Relaxed structures: K3PdH5

One point defect at a time was put into K3PdH5: H vacancy (1-fold site); Pd vacancy. The perfect cell has 36 atoms. Its lattice was held, and the atoms relaxed.

K3PdH5 (P4/mbm), relaxed in HSE06:
{"group": "P4/mbm", "cell": {"a": 7.407, "c": 5.819}, "sites": [["H", "2b", 0, 0, 0.5], ["H", "8k", 0.1119, 0.3881, 0.1981], ["K", "2a", 0, 0, 0], ["K", "4h", 0.1835, 0.6835, 0.5], ["Pd", "2d", 0, 0.5, 0]]}

K3PdH5 (P4/mbm), relaxed in PBEsol:
{"group": "P4/mbm", "cell": {"a": 7.3, "c": 5.732}, "sites": [["H", "2b", 0, 0, 0.5], ["H", "8k", 0.1138, 0.3862, 0.2006], ["K", "2a", 0, 0, 0], ["K", "4h", 0.1833, 0.6833, 0.5], ["Pd", "2d", 0, 0.5, 0]]}

A neutral H vacancy (1-fold site) in K3PdH5 (P4/mbm), 36-atom cell, spin-polarized, relaxed in HSE06:
35
Lattice="7.4065 0 5.8189 0 7.4065 5.8189 0 -7.4065 5.8189" pbc="T T T"
K 1.373 -2.33 2.919
H 0.005 0.009 2.904
K 2.352 1.345 2.937
H 0.825 -4.535 4.658
H 2.819 -0.885 4.735
H 4.552 0.849 4.687
H 0.828 2.877 4.653
Pd 0.005 -3.698 5.811
Pd 3.709 0.006 5.828
K 7.366 0.003 5.827
Pd 0.009 3.712 5.807
K 3.706 3.663 5.827
H 0.839 -4.523 6.963
H 0.844 2.89 6.961
H 4.493 0.79 7.073
H 3.701 -3.676 8.68
K 1.356 -2.348 8.717
H 0.028 -0.003 8.68
K 6.049 2.345 8.692
H 3.712 3.708 8.723
K 5.101 -1.364 8.757
K 2.34 1.397 8.757
K 5.048 6.055 8.756
H 6.575 -2.878 10.477
H 2.885 -0.818 10.467
H 4.545 0.842 10.496
H 6.58 4.532 10.472
Pd 3.705 0.001 11.634
K 7.337 0.032 11.607
K 3.735 3.634 11.607
H 6.587 -2.864 12.782
H 2.867 -0.836 12.772
H 4.522 0.819 12.803
H 6.594 4.547 12.779
K 6.059 2.356 14.526

A neutral H vacancy (1-fold site) in K3PdH5 (P4/mbm), 36-atom cell, spin-polarized, relaxed in PBEsol:
35
Lattice="7.3001 0 5.7318 0 7.3001 5.7318 0 -7.3001 5.7318" pbc="T T T"
K 1.349 -2.301 2.874
H 0.003 0.007 2.859
K 2.315 1.324 2.895
H 0.831 -4.479 4.574
H 4.492 0.842 4.633
H 0.833 2.827 4.564
H 2.768 -0.882 4.651
Pd 0.007 -3.643 5.724
K 7.274 -0.004 5.739
K 3.646 3.624 5.739
Pd 0.01 3.66 5.716
Pd 3.647 -0.003 5.751
H 0.842 -4.473 6.872
H 0.846 2.834 6.866
H 4.441 0.791 6.973
H 3.651 -3.636 8.566
K 1.345 -2.305 8.57
K 5.02 -1.343 8.619
H 0.014 0.001 8.566
K 2.307 1.369 8.619
K 5.965 2.315 8.561
H 3.657 3.653 8.591
K 4.974 5.965 8.627
H 6.471 -2.819 10.305
H 2.828 -0.822 10.3
H 4.491 0.841 10.324
H 6.477 4.483 10.295
K 7.23 0.027 11.435
K 3.677 3.58 11.435
Pd 3.651 0.001 11.462
H 6.477 -2.808 12.604
H 2.812 -0.838 12.599
H 4.47 0.82 12.629
H 6.484 4.496 12.598
K 5.976 2.326 14.307

A neutral H vacancy (1-fold site) in K3PdH5 (P4/mbm), 36-atom cell, spin-polarized, relaxed in r2SCAN:
35
Lattice="7.3451 0 5.7868 0 7.3451 5.7868 0 -7.3451 5.7868" pbc="T T T"
K 1.358 -2.315 2.902
H 0.005 0.007 2.889
K 2.332 1.332 2.923
H 0.827 -4.505 4.629
H 0.833 2.849 4.62
H 2.785 -0.888 4.719
H 4.515 0.842 4.666
Pd 0.004 -3.668 5.78
Pd 3.675 0.003 5.804
K 7.315 0.001 5.793
K 3.673 3.643 5.793
Pd 0.01 3.682 5.773
H 0.84 -4.496 6.929
H 0.844 2.856 6.924
H 4.472 0.799 7.025
H 3.673 -3.654 8.641
H 0.019 0 8.641
K 6.002 2.33 8.647
K 1.35 -2.322 8.656
K 5.053 -1.351 8.701
K 2.322 1.38 8.701
H 3.68 3.677 8.676
K 5.005 6.005 8.709
H 6.513 -2.846 10.415
H 2.85 -0.823 10.408
H 4.512 0.839 10.429
H 6.522 4.506 10.407
K 7.274 0.031 11.544
K 3.704 3.602 11.544
Pd 3.673 0 11.57
H 6.522 -2.833 12.716
H 2.837 -0.836 12.71
H 4.494 0.821 12.735
H 6.529 4.516 12.711
K 6.011 2.338 14.446

A neutral Pd vacancy in K3PdH5 (P4/mbm), 36-atom cell, relaxed in HSE06 (doubtful: the result may have an error that comes from the set-up or the analysis):
35
Lattice="7.4065 0 5.8189 0 7.4065 5.8189 0 -7.4065 5.8189" pbc="T T T"
H 0.813 2.879 4.543
H 2.865 -0.821 4.555
H 4.514 0.828 4.556
Pd 3.689 0.003 5.71
K 0.038 0.168 5.683
K 3.525 3.654 5.683
H 0.842 -4.554 6.535
H 2.864 -0.822 6.872
H 4.515 0.828 6.872
H 0.814 2.879 6.856
H 0.657 -4.37 7.293
K 2.347 -6.061 8.547
H 3.657 -3.709 8.53
H 7.402 0.036 8.53
H 3.723 3.715 8.529
K 1.434 -2.252 8.643
K 5.056 -1.363 8.648
K 2.324 1.369 8.649
K 5.945 2.258 8.643
K 1.377 5.096 8.62
H 2.861 -0.828 10.358
H 4.52 0.832 10.358
H 6.566 4.532 10.361
Pd 3.69 0.002 11.509
Pd 7.393 3.706 11.519
K 3.853 3.758 11.502
K 7.341 7.246 11.502
H 6.539 -2.846 12.344
H 2.858 -0.83 12.658
H 4.523 0.835 12.658
H 6.566 4.533 12.675
H 6.718 -3.025 13.105
H 7.384 -0.03 14.347
K 5.032 -1.34 14.367
K 6.004 2.316 14.439

A neutral Pd vacancy in K3PdH5 (P4/mbm), 36-atom cell, relaxed in PBEsol (doubtful: the result may have an error that comes from the set-up or the analysis):
35
Lattice="7.3001 0 5.7318 0 7.3001 5.7318 0 -7.3001 5.7318" pbc="T T T"
H 2.811 -0.822 4.476
H 4.46 0.827 4.477
H 0.811 2.826 4.501
Pd 3.636 0.002 5.632
K 0.019 0.18 5.621
K 3.459 3.617 5.62
H 0.877 -4.538 6.255
H 2.808 -0.826 6.794
H 4.463 0.829 6.795
H 0.814 2.826 6.814
H 0.603 -4.258 7.01
K 2.287 -5.948 8.406
H 3.616 -3.65 8.437
H 7.29 0.024 8.436
H 3.657 3.656 8.436
K 1.39 -2.244 8.53
K 4.97 -1.33 8.537
K 2.303 1.336 8.537
K 5.886 2.253 8.522
K 1.36 5.027 8.514
H 2.806 -0.828 10.21
H 4.47 0.836 10.21
H 6.458 4.479 10.234
Pd 3.638 0.004 11.359
K 3.813 3.685 11.353
Pd 7.286 3.653 11.392
K 7.252 7.126 11.353
H 6.395 -2.756 11.996
H 2.801 -0.832 12.505
H 4.473 0.84 12.506
H 6.46 4.48 12.547
H 6.68 -3.036 12.746
K 4.986 -1.346 14.138
H 7.283 -0.017 14.17
K 5.913 2.28 14.247

A neutral Pd vacancy in K3PdH5 (P4/mbm), 36-atom cell, relaxed in r2SCAN (doubtful: the result may have an error that comes from the set-up or the analysis):
35
Lattice="7.3451 0 5.7868 0 7.3451 5.7868 0 -7.3451 5.7868" pbc="T T T"
H 2.835 -0.822 4.523
H 4.484 0.827 4.523
H 0.814 2.847 4.545
Pd 3.659 0.003 5.679
K 0.03 0.17 5.667
K 3.493 3.632 5.667
H 0.86 -4.543 6.387
H 2.831 -0.825 6.841
H 4.486 0.831 6.84
H 0.814 2.848 6.856
H 0.619 -4.301 7.139
K 2.307 -5.99 8.49
H 3.638 -3.674 8.512
H 7.336 0.024 8.512
H 3.68 3.68 8.51
K 1.404 -2.253 8.608
K 5.004 -1.342 8.609
K 2.314 1.348 8.61
K 5.915 2.258 8.608
K 1.367 5.055 8.582
H 2.828 -0.828 10.31
H 4.49 0.834 10.31
H 6.504 4.503 10.332
Pd 3.659 0.003 11.46
K 3.826 3.719 11.453
Pd 7.332 3.675 11.489
K 7.288 7.181 11.453
H 6.46 -2.797 12.164
H 2.824 -0.833 12.608
H 4.495 0.837 12.608
H 6.504 4.504 12.643
H 6.696 -3.033 12.921
K 5.011 -1.349 14.277
H 7.327 -0.018 14.297
K 5.951 2.295 14.369
